Relaxed structures: PtPdSi2

Biaxial strain was applied to PtPdSi2 in the (010) plane. Positive strain is tensile. Indices refer to the conventional cell of the ordered crystal (Pmc21). The atoms and the rest of the lattice relaxed, so that the only stress is the imposed one.

PtPdSi2 (Pmc21), +1.2% biaxial strain in the (010) plane, relaxed in r2SCAN (VASP):
{"group": "Pmc2_1", "cell": {"a": 3.586, "b": 5.979, "c": 5.649}, "sites": [["Pd", "2a", 0, 0.0528, 0.497], ["Pt", "2b", 0.5, 0.4392, 0.5022], ["Si", "2a", 0, 0.3319, 0.1785], ["Si", "2b", 0.5, 0.1721, 0.8223]]}

PtPdSi2 (Pmc21), +1.2% biaxial strain in the (010) plane, relaxed in PBEsol (Quantum ESPRESSO):
{"group": "Pmc2_1", "cell": {"a": 3.573, "b": 5.93, "c": 5.614}, "sites": [["Pd", "2a", 0, 0.0553, 0.5011], ["Pt", "2b", 0.5, 0.4381, 0.4986], ["Si", "2a", 0, 0.3329, 0.1784], ["Si", "2b", 0.5, 0.1693, 0.8219]]}

PtPdSi2 (Pmc21), +2.4% biaxial strain in the (010) plane, relaxed in r2SCAN (VASP):
{"group": "Pmc2_1", "cell": {"a": 3.629, "b": 5.912, "c": 5.716}, "sites": [["Pd", "2a", 0, 0.052, 0.4951], ["Pt", "2b", 0.5, 0.4391, 0.5039], ["Si", "2a", 0, 0.3344, 0.1791], ["Si", "2b", 0.5, 0.1704, 0.8219]]}

PtPdSi2 (Pmc21), +2.4% biaxial strain in the (010) plane, relaxed in PBEsol (Quantum ESPRESSO):
{"group": "Pmc2_1", "cell": {"a": 3.616, "b": 5.86, "c": 5.68}, "sites": [["Pd", "2a", 0, 0.0545, 0.4997], ["Pt", "2b", 0.5, 0.4381, 0.4999], ["Si", "2a", 0, 0.3357, 0.1793], ["Si", "2b", 0.5, 0.1672, 0.8211]]}

PtPdSi2 (Pmc21), +3.6% biaxial strain in the (010) plane, relaxed in r2SCAN (VASP):
{"group": "Pmc2_1", "cell": {"a": 3.671, "b": 5.848, "c": 5.783}, "sites": [["Pd", "2a", 0, 0.0514, 0.4928], ["Pt", "2b", 0.5, 0.4391, 0.5061], ["Si", "2a", 0, 0.3367, 0.1792], ["Si", "2b", 0.5, 0.1688, 0.8219]]}

PtPdSi2 (Pmc21), +3.6% biaxial strain in the (010) plane, relaxed in PBEsol (Quantum ESPRESSO):
{"group": "Pmc2_1", "cell": {"a": 3.658, "b": 5.793, "c": 5.747}, "sites": [["Pd", "2a", 0, 0.0539, 0.4981], ["Pt", "2b", 0.5, 0.4381, 0.5014], ["Si", "2a", 0, 0.3384, 0.1798], ["Si", "2b", 0.5, 0.1652, 0.8206]]}

PtPdSi2 (Pmc21), +3.6% biaxial strain in the (010) plane, other dimensions held, relaxed in r2SCAN (VASP):
{"group": "Pmc2_1", "cell": {"a": 3.671, "b": 6.047, "c": 5.783}, "sites": [["Pd", "2a", 0, 0.0501, 0.4896], ["Pt", "2b", 0.5, 0.4418, 0.5094], ["Si", "2a", 0, 0.334, 0.1809], ["Si", "2b", 0.5, 0.1724, 0.82]]}

PtPdSi2 (Pmc21), +3.6% biaxial strain in the (010) plane, other dimensions held, relaxed in PBEsol (Quantum ESPRESSO):
{"group": "Pmc2_1", "cell": {"a": 3.658, "b": 6.003, "c": 5.747}, "sites": [["Pd", "2a", 0, 0.0526, 0.495], ["Pt", "2b", 0.5, 0.4405, 0.5046], ["Si", "2a", 0, 0.335, 0.1817], ["Si", "2b", 0.5, 0.1693, 0.8187]]}
